Relaxed structures: Al2SeS

The S and Se atoms of Al2SeS were arranged in different patterns on the sites that they share. All patterns used one cell of 16 atoms with 8 of these sites, and the atoms and the lattice relaxed.

Al2SeS (P-6m2), P-6m2 order with 33% unlike pairs, relaxed in PBE+D3(BJ):
{"group": "P-6m2", "cell": {"a": 3.638, "c": 16.041}, "sites": [["Al", "2g", 0, 0, 0.0799], ["Al", "2h", "1/3", "2/3", 0.4199], ["S", "2g", 0, 0, 0.3559], ["Se", "2h", "1/3", "2/3", 0.1557]]}

Al2SeS (P3m1), P3m1 order with 33% unlike pairs, relaxed in PBE+D3(BJ):
{"group": "P3m1", "cell": {"a": 3.637, "c": 32.084}, "sites": [["Al", "1a", 0, 0, 0.0393], ["Al", "1a", 0, 0, 0.4592], ["Al", "1a", 0, 0, 0.5392], ["Al", "1a", 0, 0, 0.9593], ["Al", "1b", "1/3", "2/3", 0.2092], ["Al", "1b", "1/3", "2/3", 0.2893], ["Al", "1b", "1/3", "2/3", 0.7093], ["Al", "1b", "1/3", "2/3", 0.7894], ["S", "1a", 0, 0, 0.1771], ["S", "1a", 0, 0, 0.3213], ["S", "1a", 0, 0, 0.6773], ["S", "1b", "1/3", "2/3", 0.9273], ["Se", "1a", 0, 0, 0.8272], ["Se", "1b", "1/3", "2/3", 0.0772], ["Se", "1b", "1/3", "2/3", 0.4213], ["Se", "1b", "1/3", "2/3", 0.5771]]}

Al2SeS (P-3m1), P3m1 order with 0% unlike pairs, relaxed in PBE+D3(BJ):
{"group": "P-3m1", "cell": {"a": 3.638, "c": 16.026}, "sites": [["Al", "2d", "1/3", "2/3", 0.6776], ["Al", "2d", "1/3", "2/3", 0.8378], ["S", "2d", "1/3", "2/3", 0.0981], ["Se", "2d", "1/3", "2/3", 0.3983]]}

Al2SeS (P-6m2), P-6m2 order with 0% unlike pairs, relaxed in PBE+D3(BJ):
{"group": "P-6m2", "cell": {"a": 3.638, "c": 32.053}, "sites": [["Al", "2g", 0, 0, 0.0401], ["Al", "2g", 0, 0, 0.46], ["Al", "2h", "1/3", "2/3", 0.2022], ["Al", "2h", "1/3", "2/3", 0.2823], ["S", "2g", 0, 0, 0.1702], ["S", "2h", "1/3", "2/3", 0.0721], ["Se", "2g", 0, 0, 0.3202], ["Se", "2h", "1/3", "2/3", 0.422]]}
